Tetragonal Pb4Sb2O from first principles

Pb4Sb2O was modelled from Sr4Sb2O (I4/mmm; itself made from Ba4Sb2O by substitution) by replacing Sr by Pb.

How was it computed?
VASP relaxed the cell in PBE, with PBE PAW potentials (O, Sb, Pb_d), a 520 eV cutoff, Gaussian smearing of 0.1 eV. A copy was also relaxed with the machine-learned potential SevenNet-l3i5.

Computing times, on virtual CPUs of a shared server
Method | k-points | One run
PBE (VASP) | 8×8×8 | 3.9 min on 2 CPUs
r2SCAN+rVV10 (VASP) | 8×8×8 | 4.8 min on 8 CPUs
SevenNet-l3i5 | n/a | under 1 s on 1 CPU
One run is the wall time to compute the 7-atom cell from scratch, at fixed geometry with those k-points, plus any analysis of its bands, orbitals and charges, which differs between methods.

A machine-learned potential finds that this structure, once disturbed, distorts and gains at least 15 meV per atom. The density of states is a broadened average over interpolated bands, and can be 20% or more from the value at the Fermi level itself. The orbitals' densities at the program's own Fermi level add up to more than the PBE density of states. Two such values in three are over 10% too low, and some by half.

Where are the atoms?
The crystal is tetragonal (I4/mmm). Its primitive cell in POSCAR format:
Pb4Sb2O
1.0
0 -4.9488 0
-4.9488 0 0
2.4744 -2.4744 -8.3156
O Pb Sb
1 4 2
Direct
0.5 0.5 0
0.6673 0.3327 0.6654
0.3327 0.6673 0.3346
0.5 0 0
0 0.5 0
0.8595 0.1405 0.281
0.1405 0.8595 0.719

What does the calculation predict?
Property | PBE | SevenNet-l3i5
Formation energy (eV/atom) | −0.239 | −0.197
Volume per atom (Å³) | 29.09 | 29.33
Density of states at E_F (states/eV per atom) | 0.13 | n/a

It has no band gap in PBE, and the states at the Fermi level are mainly Pb p and Sb p.

What is known of its stability?
At 0 K, SevenNet-l3i5 finds it unstable, with imaginary vibration at the zone centre (down to 131i cm⁻¹).